Relaxed structures: TaSe2

In a sheet of TaSe2, every Ta atom was replaced by V or Nb. Each began in the structure of TaSe2, and the atoms and the in-plane lattice relaxed within its symmetry.

A sheet of VSe2, held on the lattice of TaSe2, spin-polarized, relaxed in PBE (GPAW):
3
Lattice="3.5024 0 0 -1.7512 3.0332 0 0 0 16.3549" pbc="T T F"
Se 0 2.022 6.662
V 0 0 8.177
Se 1.751 1.011 9.693
